Computed properties of VTeCl (C2/m)

This crystal was derived from VSCl (C2/m) by replacing S by Te.

How was it computed?
Our DFT code relaxed the cell in rVV10, with our DFT code's soft PAW datasets, plane waves to 420 eV, Gaussian smearing of 0.1 eV. A copy was also relaxed with r2SCAN+D3(BJ) (our DFT code) and the hybrid HSE06+D3(BJ) (our DFT code).

Computing times, on virtual CPUs of a shared AMD EPYC server
Method | k-points | One run
rVV10 (our DFT code) | 12×7×12 | 1.8 min on 1 CPU
r2SCAN+D3(BJ) (our DFT code) | 12×7×12 | 96 s on 1 CPU
TM (VASP) | 12×7×12 | not given
HSE06+D3(BJ) (our DFT code) | 11×7×11 | 52 s on 12 CPUs
PBEsol+DMFT (w2dynamics) | 10×6×10 | not given
One run is the wall time to compute the 6-atom cell from scratch, at fixed geometry with those k-points, plus any analysis of its bands, orbitals and charges, which differs between methods. DMFT's k-points and times are for primitive cells, which can have fewer atoms, and one run covers its bands and all the iterations of its loop.

The cell's proportions changed by 23% as it relaxed. HSE06+D3(BJ) (our DFT code): In tests on layered crystals, this functional made a layer's own lattice about 1% too small, and put the layers about 3% too close. The geometry comes from the rVV10 functional, which tends to make lattice constants too large, by up to about 3%.

Where are the atoms?
The crystal is monoclinic (C2/m). Its primitive cell in POSCAR format:
VTeCl
1.0
0 3.3345 0
-1.6813 0 5.7337
7.1111 -1.6672 -0.0375
Te Cl V
2 2 2
Direct
0.4011 0.6839 0.8022
0.5989 0.316 0.1978
0.1589 0.8516 0.3178
0.8411 0.1484 0.6822
0.2469 0.309 0.4937
0.7531 0.691 0.5063

What is known of its stability?
At 0 K, rVV10 finds no imaginary vibration at the zone centre.

What does the calculation predict?
Formation energy (eV/atom): rVV10 gives −0.761, r2SCAN+D3(BJ) gives −0.871, HSE06+D3(BJ) gives −0.836
Volume per atom (Å³): rVV10 gives 22.62, r2SCAN+D3(BJ) gives 21.89, HSE06+D3(BJ) gives 20.16
Bulk modulus (GPa): rVV10 gives 36, r2SCAN+D3(BJ) gives 36
Shear modulus (GPa): rVV10 gives 20, r2SCAN+D3(BJ) gives 23
Highest TO phonon at Γ (cm⁻¹): rVV10 gives 321, r2SCAN+D3(BJ) gives 346

It has no band gap in rVV10. Dynamical mean-field theory (PBEsol+DMFT in w2dynamics; U = 5.8 eV and J = 0.64 eV on V d; a static U of 4 eV on Cl p and 2 eV on Te p) describes the paramagnet at 600 K. Such results depend on U and J, and some true Mott insulators stay metals. The paramagnet is a semimetal, or has a gap too narrow to survive at this temperature. It has no large unscreened d moment.